Orthorhombic As3AlB2N6 from first principles

This crystal was derived from Ga3AlB2N6 (Amm2; itself made from BN by substitution) by replacing Ga by As.

The geometry is from rev-vdW-DF2 (VASP, 520 eV cutoff) under symmetry constraints.

Computing times, on virtual CPUs of a shared server
Method | k-points | One run
rev-vdW-DF2 (VASP) | 10×10×5 | 2.5 min on 12 CPUs
r2SCAN (VASP) | 10×10×5 | 5 min on 6 CPUs
One run is the wall time to compute the 12-atom cell from scratch, at fixed geometry with those k-points, plus any analysis of its bands, orbitals and charges, which differs between methods.

An atom moved by 0.8 Å as the cell relaxed, so its bonds may not be those that it was built with. The cell's proportions changed by 39% as it relaxed. A machine-learned potential finds that this structure, once disturbed, distorts and gains at least 288 meV per atom. The density of states is a broadened average over interpolated bands, and can be 20% or more from the value at the Fermi level itself. The orbitals' densities at the program's own Fermi level add up to more than the rev-vdW-DF2 density of states. Two such values in three are over 10% too low, and some by half.

Method | Formation energy (eV/atom) | Volume per atom (Å³) | Density of states within 0.4 eV of E_F (states/eV per atom)
rev-vdW-DF2 | 0.069 | 11.77 | 0.25

It has no band gap in rev-vdW-DF2, and the states at the Fermi level are mainly N p and As p.

In rev-vdW-DF2 it is unstable against its elements.

The crystal is orthorhombic (Amm2). Its primitive cell in fractional coordinates:
a, b, c = 2.833, 9.199, 5.482 Å; α, β, γ = 90°, 90°, 98.86°
B 0.0047 0.0094 0.5
B 0.3096 0.6191 0
N 0.3892 0.7784 0
N 0.9207 0.8413 0.5
N 0.7764 0.5529 0
N 0.2637 0.5274 0.5
N 0.1128 0.2257 0
N 0.5368 0.0736 0.5
Al 0.3633 0.7265 0.5
As 0.9574 0.9149 0
As 0.6947 0.3893 0.5
As 0.6708 0.3415 0